Computed properties of Sr2HfRuO6 (C2/m)

The starting structure is that of SrRuO3 (Imma), with 1/2 of the Ru replaced by Hf in one ordered arrangement.

We optimised the atoms and lattice with plane-wave PBEsol in VASP, keeping the symmetry. For comparison we relaxed it with the machine-learned potential MACE-MPA-0.

Computing times, on virtual CPUs of a shared server
Method | k-points | One run
PBEsol (VASP) | 7×7×7 | 3.2 min on 8 CPUs
MACE-MPA-0 | n/a | under 1 s on 1 CPU
One run is the wall time to compute the 10-atom cell from scratch, at fixed geometry with those k-points, plus any analysis of its bands, orbitals and charges, which differs between methods.

The density of states is a broadened average over interpolated bands, and can be 20% or more from the value at the Fermi level itself. PBEsol often misses the gap of magnetic compounds like this one. The spins were started parallel, and another order may lie lower. The k-mesh alone can make changes of about 3% in the density of states, so its trend here is hardly resolved.

Property | PBEsol | MACE-MPA-0
Formation energy (eV/atom) | −2.713 | −2.734
Spin moment per atom (μB) | 0.20 | n/a
Volume per atom (Å³) | 12.68 | 13.27
Bulk modulus (GPa) | n/a | 157
Density of states at E_F (states/eV per atom) | 0.27 | n/a

It has no band gap in PBEsol, and the states at the Fermi level are mainly Ru d.

At 0 K, MACE-MPA-0 finds it unstable, with imaginary vibration in a supercell of 80 atoms (down to 52i cm⁻¹).

The crystal is monoclinic (C2/m). Its primitive cell in extended XYZ format, in Å:
10
Lattice="2.8248 -2.8131 3.9723 2.8248 2.8131 3.9723 -5.6722 0 -0.0001" pbc="T T T"
O -1.456 1.383 4.198
O -2.535 0 2.023
O 1.433 1.383 3.746
O -1.456 -1.383 4.198
O 2.512 0 5.921
O 1.433 -1.383 3.746
Sr 0.016 0 1.977
Sr -0.038 0 5.968
Ru 2.825 0 3.972
Hf -2.836 0 0